Computed properties of In4Ga2Sb3As3 (Pmn21)

In4Ga2Sb3As3 was derived from In2GaSb3 (I-4m2; itself made from In2GaAs3 by substitution) by making a 2 + 2 superlattice of Sb and As (100) planes ({110} on the underlying cubic axes).

How was it computed?
VASP relaxed the cell in r2SCAN, with PBE PAW potentials (Ga_d, As, In_d, Sb), a 450 eV cutoff, Gaussian smearing of 0.02 eV. A copy was also relaxed with PBE (VASP) and the machine-learned potential PET-OMat-S.

Computing times, on virtual CPUs of a shared server
Method | k-points | One run
r2SCAN (VASP) | 5×2×1 | not given
r2SCAN (GPAW) | 5×2×1 | 32 min on 8 CPUs
PBE (VASP) | 5×2×1 | not given
PET-OMat-S | n/a | under 1 s on 1 CPU
One run is the wall time to compute the 24-atom cell from scratch, at fixed geometry with those k-points, plus any analysis of its bands, orbitals and charges, which differs between methods.

Where are the atoms?
The crystal is orthorhombic (Pmn21). Its primitive cell in POSCAR format:
In4Ga2Sb3As3
1.0
-4.3738 0 0
0 0 -8.823
0 -18.5123 0
Ga In As Sb
4 8 6 6
Direct
0 0.988 0.9957
0 0.5145 0.005
0.5 0.2355 0.505
0.5 0.762 0.4957
0 0.9879 0.3313
0 0.5148 0.3438
0.5 0.2352 0.8438
0.5 0.7621 0.8313
0 0.9901 0.6574
0 0.5139 0.6696
0.5 0.2361 0.1696
0.5 0.7599 0.1574
0.5 0.9898 0.2493
0 0.7602 0.7493
0.5 0.993 0.5748
0 0.757 0.0748
0.5 0.9902 0.9249
0 0.7598 0.4249
0.5 0.5058 0.2498
0 0.2442 0.7498
0.5 0.5044 0.575
0 0.2456 0.075
0.5 0.5066 0.9234
0 0.2434 0.4234

What does the calculation predict?
Formation energy (eV/atom): r2SCAN gives −0.277, PBE gives −0.164, PET-OMat-S gives −0.169
Volume per atom (Å³): r2SCAN gives 29.77, PBE gives 30.92, PET-OMat-S gives 30.83
Bulk modulus (GPa): PET-OMat-S gives 44

It has no band gap in r2SCAN.

What is known of its stability?
At 0 K, PET-OMat-S finds no imaginary vibration in a supercell of 48 atoms.